Relaxed structures: AgCu6

One point defect at a time was put into AgCu6: Cu vacancy; Cu-on-Ag antisite. The perfect cell has 28 atoms. Its lattice was held, and the atoms relaxed.

A neutral Cu vacancy in AgCu6 (R-3), 28-atom cell, relaxed in r2SCAN:
27
Lattice="-3.4252 -5.9326 0 3.4252 -5.9326 0 3.4252 1.9775 8.4845" pbc="T T T"
Cu -0.545 -9.29 0.024
Cu 1.457 -7.651 0.047
Cu -0.961 -6.764 0.043
Cu 0.493 -2.552 0.004
Cu 0.903 -9.064 2.021
Cu 0.506 -6.496 2.087
Cu -1.966 -5.693 2.146
Cu 1.951 -2.226 2.097
Cu 2.885 -7.292 2.166
Cu 2.44 -4.768 2.153
Ag -0.063 -3.898 2.248
Ag 0.14 -7.983 4.247
Cu 1.971 -6.165 4.194
Cu 3.979 -4.596 4.154
Cu 0.971 -1.203 4.182
Cu -0.501 -5.417 4.3
Cu 1.517 -3.709 4.311
Cu 5.385 -4.16 6.245
Ag 3.449 -5.933 6.341
Cu 0.946 -5.106 6.316
Cu 0.513 -2.564 6.279
Cu 2.911 -3.369 6.421
Cu 2.492 -0.843 6.405
Cu 1.473 -7.646 6.45
Ag 3.401 -9.866 8.449
Cu 4.344 -3.108 8.467
Cu 1.957 -2.216 8.456

A neutral Cu vacancy in AgCu6 (R-3), 28-atom cell, relaxed in PBEsol:
27
Lattice="-3.4086 -5.9039 0 3.4086 -5.9039 0 3.4086 1.968 8.4405" pbc="T T T"
Cu -0.537 -9.247 0.022
Cu 1.451 -7.611 0.042
Cu -0.957 -6.732 0.04
Cu 0.491 -2.54 0.004
Cu 0.904 -9.018 2.018
Cu 0.502 -6.464 2.08
Cu -1.957 -5.663 2.134
Cu 2.428 -4.748 2.14
Cu 1.942 -2.218 2.088
Cu 2.871 -7.262 2.154
Ag -0.06 -3.882 2.229
Cu 3.958 -4.566 4.138
Ag 0.128 -7.939 4.223
Cu 1.963 -6.143 4.178
Cu 0.963 -1.196 4.164
Cu -0.496 -5.386 4.275
Cu 1.504 -3.691 4.284
Cu 5.36 -4.144 6.219
Cu 0.507 -2.55 6.25
Ag 3.432 -5.903 6.309
Cu 0.945 -5.079 6.288
Cu 1.468 -7.607 6.406
Cu 2.899 -3.353 6.382
Cu 2.478 -0.84 6.368
Ag 3.387 -9.82 8.409
Cu 4.327 -3.091 8.424
Cu 1.947 -2.208 8.414

A neutral Cu-on-Ag antisite in AgCu6 (R-3), 28-atom cell, relaxed in r2SCAN:
{"group": "R-3", "cell": {"a": 6.85, "c": 25.454}, "sites": [["Ag", "3b", 0, 0, 0.5], ["Ag", "6c", 0, 0, 0.25], ["Cu", "3a", 0, 0, 0], ["Cu", "18f", 0.0401, 0.2346, 0.1643], ["Cu", "18f", 0.0408, 0.2307, 0.917], ["Cu", "18f", 0.0429, 0.2348, 0.4144], ["Cu", "18f", 0.0475, 0.2437, 0.6653]]}

A neutral Cu-on-Ag antisite in AgCu6 (R-3), 28-atom cell, relaxed in PBEsol:
{"group": "R-3", "cell": {"a": 6.817, "c": 25.321}, "sites": [["Ag", "3b", 0, 0, 0.5], ["Ag", "6c", 0, 0, 0.25], ["Cu", "3a", 0, 0, 0], ["Cu", "18f", 0.0407, 0.8058, 0.1645], ["Cu", "18f", 0.0413, 0.8102, 0.917], ["Cu", "18f", 0.0433, 0.8083, 0.4146], ["Cu", "18f", 0.0475, 0.8042, 0.6654]]}
